Computed properties of SrYF5 (C2/c)

The starting structure is a calculated one, made by putting other elements into a structure from the Materials Project or the Crystallography Open Database and relaxing it with the learned potential PET-OMat.

We optimised the atoms and lattice with plane-wave r2SCAN in VASP, keeping the symmetry. For comparison we relaxed it with the hybrid HSE06 (VASP) and PBEsol (VASP).

Computing times, on virtual CPUs of a shared AMD EPYC server
Method | k-points | One run
r2SCAN (VASP) | 7×7×5 | not given
r2SCAN (GPAW) | 7×7×5 | 28 min on 8 CPUs
PBEsol (VASP) | 7×7×5 | not given
HSE06 (VASP) | 3×3×2 | not given
One run is the wall time to compute the 14-atom cell from scratch, at fixed geometry with those k-points, plus any analysis of its bands, orbitals and charges, which differs between methods. Semilocal runs correct the energies, forces and stresses of HSE06 (VASP) for a coarse k-mesh, and a single run's time leaves them out.

The HSE06 k-mesh is coarse, which can put its gap about 0.1 eV off.

The crystal is monoclinic (C2/c). Its primitive cell in POSCAR format:
SrYF5
1.0
2.1442 -7.8294 0.0034
2.1442 7.8294 0.0034
-0.3178 0 5.6638
F Sr Y
10 2 2
Direct
0.1246 0.8754 0.75
0.8754 0.1246 0.25
0.6978 0.3191 0.5005
0.3022 0.6809 0.4995
0.6809 0.3022 0.9995
0.3191 0.6978 0.0005
0.7739 0.6974 0.1026
0.2261 0.3026 0.8974
0.3026 0.2261 0.3974
0.6974 0.7739 0.6026
0.8235 0.1765 0.75
0.1765 0.8235 0.25
0.5762 0.4238 0.75
0.4238 0.5762 0.25

Y has 8 F at 2.24 to 2.27 Å.

Property | Method and value
Band gap (eV) | r2SCAN gives 8.02, HSE06 gives 9.46, PBEsol gives 7.19
Formation energy (eV/atom) | r2SCAN gives −4.414, HSE06 gives −4.251, PBEsol gives −4.090
Volume per atom (Å³) | r2SCAN gives 13.58, HSE06 gives 13.78, PBEsol gives 13.42
Harmonic-mean electron mass (m_e) | r2SCAN gives 0.948
Harmonic-mean hole mass (m_e) | r2SCAN gives 2.42

In r2SCAN the gap is direct; the valence edge is mainly F p; the conduction edge is mainly Y d.

At 0 K, the machine-learned potential PET-MAD-S 1.6 finds no imaginary vibration in a supercell of 28 atoms.